Computed properties of Hf2MoS3Te3 (Cm)

The starting structure is that of HfSTe (P3m1), with 1/3 of the Hf replaced by Mo in one ordered arrangement.

We optimised the atoms and lattice with plane-wave rev-vdW-DF2 in VASP, keeping the symmetry.

Computing times, on virtual CPUs of a shared server
Method | k-points | One run
rev-vdW-DF2 (VASP) | 9×5×9 | 2.1 min on 12 CPUs
One run is the wall time to compute the 9-atom cell from scratch, at fixed geometry with those k-points, plus any analysis of its bands, orbitals and charges, which differs between methods.

A machine-learned potential finds that this structure, once disturbed, distorts and gains at least 27 meV per atom. The density of states is a broadened average over interpolated bands, and can be 20% or more from the value at the Fermi level itself. The formation energy's elemental references include the S8 molecule.

The crystal is monoclinic (Cm). Its primitive cell in POSCAR format:
Hf2MoS3Te3
1.0
0 3.5816 0
-0.0201 0 6.3851
9.3423 -1.7908 -0.0273
S Mo Te Hf
3 1 3 2
Direct
0.5497 0.7427 0.0994
0.222 0.7585 0.444
0.8959 0.7572 0.7918
0.4433 0.9841 0.8866
0.9982 0.2782 0.9963
0.6664 0.2711 0.3329
0.336 0.2843 0.672
0.103 0.9603 0.2061
0.7854 0.9636 0.5709

Formation energy (eV/atom): rev-vdW-DF2 gives −0.943
Volume per atom (Å³): rev-vdW-DF2 gives 23.74
Density of states at E_F (states/eV per atom): rev-vdW-DF2 gives 0.59

It has no band gap in rev-vdW-DF2. Local-orbital vdW-DF in the program SIESTA disagrees on the volume per atom, giving 26.83 Å³.